Relaxed structures: MoSiC2

Biaxial strain was applied to MoSiC2 in the (0001) plane. Positive strain is tensile. Indices refer to the conventional cell of the ordered crystal (P63mc). The atoms and the rest of the lattice relaxed, so that the only stress is the imposed one.

MoSiC2 (P63mc), -2% biaxial strain in the (0001) plane, relaxed in PBE:
{"group": "P6_3mc", "cell": {"a": 3.051, "c": 11.304}, "sites": [["C", "2a", 0, 0, 0.0166], ["C", "2b", "1/3", "2/3", 0.2402], ["Mo", "2b", "1/3", "2/3", 0.43], ["Si", "2a", 0, 0, 0.1892]]}

MoSiC2 (P63mc), -1% biaxial strain in the (0001) plane, relaxed in PBE:
{"group": "P6_3mc", "cell": {"a": 3.083, "c": 11.242}, "sites": [["C", "2a", 0, 0, 0.0156], ["C", "2b", "1/3", "2/3", 0.2401], ["Mo", "2b", "1/3", "2/3", 0.4308], ["Si", "2a", 0, 0, 0.1895]]}

MoSiC2 (P63mc), +1% biaxial strain in the (0001) plane, relaxed in PBE:
{"group": "P6_3mc", "cell": {"a": 3.145, "c": 11.123}, "sites": [["C", "2a", 0, 0, 0.0139], ["C", "2b", "1/3", "2/3", 0.2403], ["Mo", "2b", "1/3", "2/3", 0.4322], ["Si", "2a", 0, 0, 0.1896]]}

MoSiC2 (P63mc), +2% biaxial strain in the (0001) plane, relaxed in PBE:
{"group": "P6_3mc", "cell": {"a": 3.176, "c": 11.065}, "sites": [["C", "2a", 0, 0, 0.0131], ["C", "2b", "1/3", "2/3", 0.2404], ["Mo", "2b", "1/3", "2/3", 0.4329], ["Si", "2a", 0, 0, 0.1896]]}

MoSiC2 (P63mc), +2% biaxial strain in the (0001) plane, other dimensions held, relaxed in PBE:
{"group": "P6_3mc", "cell": {"a": 3.176, "c": 11.183}, "sites": [["C", "2a", 0, 0, 0.0132], ["C", "2b", "1/3", "2/3", 0.2406], ["Mo", "2b", "1/3", "2/3", 0.4327], ["Si", "2a", 0, 0, 0.1896]]}
